Relaxed structures: Lu2OS2

Hydrostatic pressure was applied to Lu2OS2. The atoms and the lattice relaxed at each pressure.

Lu2OS2 (P21/c), relaxed in r2SCAN (VASP):
{"group": "P2_1/c", "cell": {"a": 8.133, "b": 6.738, "c": 6.756, "beta": 99.52}, "sites": [["Lu", "4e", 0.0757, 0.647, 0.8255], ["Lu", "4e", 0.361, 0.0547, 0.7521], ["O", "4e", 0.1168, 0.5866, 0.1504], ["S", "4e", 0.1817, 0.13, 0.0838], ["S", "4e", 0.4254, 0.7225, 0.9688]]}

Lu2OS2 (P21/c), at 2.5 GPa, relaxed in r2SCAN (VASP):
{"group": "P2_1/c", "cell": {"a": 8.054, "b": 6.71, "c": 6.695, "beta": 99.81}, "sites": [["Lu", "4e", 0.0758, 0.646, 0.8227], ["Lu", "4e", 0.3625, 0.0551, 0.7531], ["O", "4e", 0.117, 0.5868, 0.1501], ["S", "4e", 0.1825, 0.1303, 0.0818], ["S", "4e", 0.4245, 0.7213, 0.9688]]}

Lu2OS2 (P21/c), at 2.5 GPa, relaxed in PBEsol (GPAW):
{"group": "P2_1/c", "cell": {"a": 7.953, "b": 6.652, "c": 6.638, "beta": 100.19}, "sites": [["Lu", "4e", 0.0753, 0.646, 0.8225], ["Lu", "4e", 0.3645, 0.0545, 0.7531], ["O", "4e", 0.1172, 0.5871, 0.1504], ["S", "4e", 0.1844, 0.1289, 0.081], ["S", "4e", 0.4242, 0.7199, 0.9694]]}

Lu2OS2 (P21/c), at 5 GPa, relaxed in r2SCAN (VASP):
{"group": "P2_1/c", "cell": {"a": 7.983, "b": 6.679, "c": 6.649, "beta": 100.11}, "sites": [["Lu", "4e", 0.0756, 0.6455, 0.8213], ["Lu", "4e", 0.364, 0.055, 0.7533], ["O", "4e", 0.1172, 0.5869, 0.1501], ["S", "4e", 0.1836, 0.1301, 0.0807], ["S", "4e", 0.4237, 0.7204, 0.969]]}

Lu2OS2 (P21/c), at 5 GPa, relaxed in PBEsol (GPAW):
{"group": "P2_1/c", "cell": {"a": 7.884, "b": 6.62, "c": 6.593, "beta": 100.48}, "sites": [["Lu", "4e", 0.0753, 0.6456, 0.8211], ["Lu", "4e", 0.366, 0.0547, 0.7535], ["O", "4e", 0.1174, 0.5872, 0.1504], ["S", "4e", 0.1855, 0.1286, 0.0802], ["S", "4e", 0.4234, 0.719, 0.9695]]}

Lu2OS2 (P21/c), at 7.5 GPa, relaxed in r2SCAN (VASP):
{"group": "P2_1/c", "cell": {"a": 7.919, "b": 6.646, "c": 6.611, "beta": 100.31}, "sites": [["Lu", "4e", 0.076, 0.645, 0.8206], ["Lu", "4e", 0.3652, 0.0551, 0.7534], ["O", "4e", 0.1172, 0.5871, 0.1502], ["S", "4e", 0.1845, 0.1299, 0.0798], ["S", "4e", 0.4231, 0.7198, 0.9693]]}

Lu2OS2 (P21/c), at 7.5 GPa, relaxed in PBEsol (GPAW):
{"group": "P2_1/c", "cell": {"a": 7.82, "b": 6.591, "c": 6.553, "beta": 100.76}, "sites": [["Lu", "4e", 0.0751, 0.6452, 0.8198], ["Lu", "4e", 0.3675, 0.0546, 0.7538], ["O", "4e", 0.1176, 0.5874, 0.1503], ["S", "4e", 0.1867, 0.1283, 0.0797], ["S", "4e", 0.4227, 0.7182, 0.9695]]}

Lu2OS2 (P21/c), at 10 GPa, relaxed in r2SCAN (VASP):
{"group": "P2_1/c", "cell": {"a": 7.857, "b": 6.621, "c": 6.57, "beta": 100.62}, "sites": [["Lu", "4e", 0.0757, 0.644, 0.8188], ["Lu", "4e", 0.3668, 0.055, 0.7534], ["O", "4e", 0.1175, 0.5876, 0.15], ["S", "4e", 0.1856, 0.13, 0.079], ["S", "4e", 0.4224, 0.7191, 0.9694]]}

Lu2OS2 (P21/c), at 10 GPa, relaxed in PBEsol (GPAW):
{"group": "P2_1/c", "cell": {"a": 7.759, "b": 6.565, "c": 6.517, "beta": 101.05}, "sites": [["Lu", "4e", 0.0747, 0.645, 0.8186], ["Lu", "4e", 0.3691, 0.0543, 0.7541], ["O", "4e", 0.1179, 0.5876, 0.1501], ["S", "4e", 0.1881, 0.1278, 0.0796], ["S", "4e", 0.4221, 0.7174, 0.9696]]}
